Computed properties of RuTl2 (I41/amd)

This crystal was derived from RuAl2 (Fddd) by replacing Al by Tl.

PBE: plane-wave DFT, gave the structure
r2SCAN+D3(BJ)-ATM+SOC: meta-GGA DFT, at the PBE geometry
PET-OMat-S: machine-learned potential, relaxed for itself

Computing times, on virtual CPUs of a shared Intel Xeon (Granite Rapids) server
Method | k-points | One run
PBE | 10×10×10 | 3.4 min on 1 CPU
r2SCAN+D3(BJ)-ATM+SOC | 10×10×10 | 5.3 min on 4 CPUs
PET-OMat-S | n/a | under 1 s on 1 CPU
One run is the wall time to compute the 6-atom cell from scratch, at fixed geometry with those k-points, plus any analysis of its bands, orbitals and charges, which differs between methods.

The cell's proportions changed by 87% as it relaxed. A machine-learned potential finds that this structure, once disturbed, distorts and gains at least 154 meV per atom. The density of states is a broadened average over interpolated bands, and can be 20% or more from the value at the Fermi level itself. PBE: This metal's phonons change too much with the k-mesh or smearing to give.

{"space_group": "I41/amd (No. 141, origin choice 1)", "abc_angstrom": [5.378, 5.378, 10.518], "angles": [90, 90, 90], "sites": [["Tl", "8e", 0, 0, 0.2359], ["Ru", "4b", 0, 0, 0.5]]}

At 0 K, PBE finds a vibration that is very soft or unstable. In PBE it is unstable against its elements.

Formation energy (eV/atom): PBE gives 0.533, PET-OMat-S gives 0.521
Volume per atom (Å³): PBE gives 25.35, PET-OMat-S gives 25.05
Density of states at E_F (states/eV per atom): PBE gives 0.67, r2SCAN+D3(BJ)-ATM+SOC gives 0.57

It has no band gap in PBE, and the states at the Fermi level are mainly Ru d.